Orthorhombic TiHfMoC3 from first principles

TiHfMoC3 was modelled from TiHfNbC3 (Imm2; itself made from HfC by substitution) by replacing Nb by Mo.

r2SCAN: meta-GGA DFT (our DFT code), gave the structure
HSE06: hybrid DFT (our DFT code), relaxed for itself

Computing times, on virtual CPUs of a shared AMD EPYC server
Method | k-points | One run
r2SCAN (our DFT code) | 12×12×12 | 2.2 min on 1 CPU
mBEEF (VASP) | 12×12×12 | not given
r2SCAN+SOC (our DFT code) | 12×12×12 | 2.5 min on 6 CPUs
HSE06 (our DFT code) | 10×10×10 | 45 s on 8 CPUs
HSE12s (our DFT code) | 10×10×10 | 64 s on 8 CPUs
One run is the wall time to compute the 6-atom cell from scratch, at fixed geometry with those k-points, plus any analysis of its bands, orbitals and charges, which differs between methods.

The formation energy's elemental references include diamond-cubic C. The plasma energy is the unscreened one, from the bands' slopes on the Fermi surface, which was sampled on a fine grid of its own, and not on the k-mesh. It is not the plasmon's energy, which is shifted by transitions between bands. Among metals that have been measured, Drude fits to optical data mostly come within 10% of such values for simple and noble metals. They are up to about 40% lower for transition metals and their compounds, and lower still for strongly correlated ones. The mean over directions is a root mean square. Spin-orbit coupling can matter with Hf: in tests on metals with 5d elements, it lowered the plasma energy by 5% typically and 17% at most. The product ρλ of resistivity and mean free path follows from the Fermi surface alone, which was sampled on a fine grid of its own, and not on the k-mesh. It assumes one mean free path λ for all electrons, and gives neither ρ nor λ by itself. The smaller it is, the less resistivity a thin film's or wire's surfaces add. As a guide to real films it is rough: among metals that have been measured, fits to resistivity against thickness match it for some, and are larger for most, at times tenfold. The mean over directions is a harmonic one. Spin-orbit coupling can matter with Hf: in tests on W and Pt, it raised ρλ by 10 to 25%. HSE06 tends to make a metal's bands too wide and its moments too large, so a GGA is often nearer to measurement.

Method | Formation energy (eV/atom) | Volume per atom (Å³) | Drude plasma energy (mean over directions), in eV | Resistivity times mean free path, ρλ (mean over directions), in 10⁻¹⁶ Ω m²
r2SCAN | −0.726 | 10.90 | 5.10 | 11.5
HSE06 | −0.656 | 10.75 | n/a | n/a

It has no band gap in r2SCAN, and the states at the Fermi level are mainly Mo d and C p. It has none in HSE06 or HSE12s either.

At 0 K, PBEsol in our DFT code finds an imaginary vibration in a supercell of 384 atoms, which may only come from too few k-points.

data_TiHfMoC3
_symmetry_space_group_name_H-M 'Imm2'
_symmetry_Int_Tables_number 44
_cell_length_a 3.132
_cell_length_b 4.433
_cell_length_c 9.426
_cell_angle_alpha 90
_cell_angle_beta 90
_cell_angle_gamma 90
loop_
_atom_site_label
_atom_site_fract_x
_atom_site_fract_y
_atom_site_fract_z
C1 0.5 0 0.173
C2 0.5 0 0.4969
C3 0 0.5 0.3287
Ti1 0 0 0.3349
Mo1 0 0 0.6674
Hf1 0 0 0.9992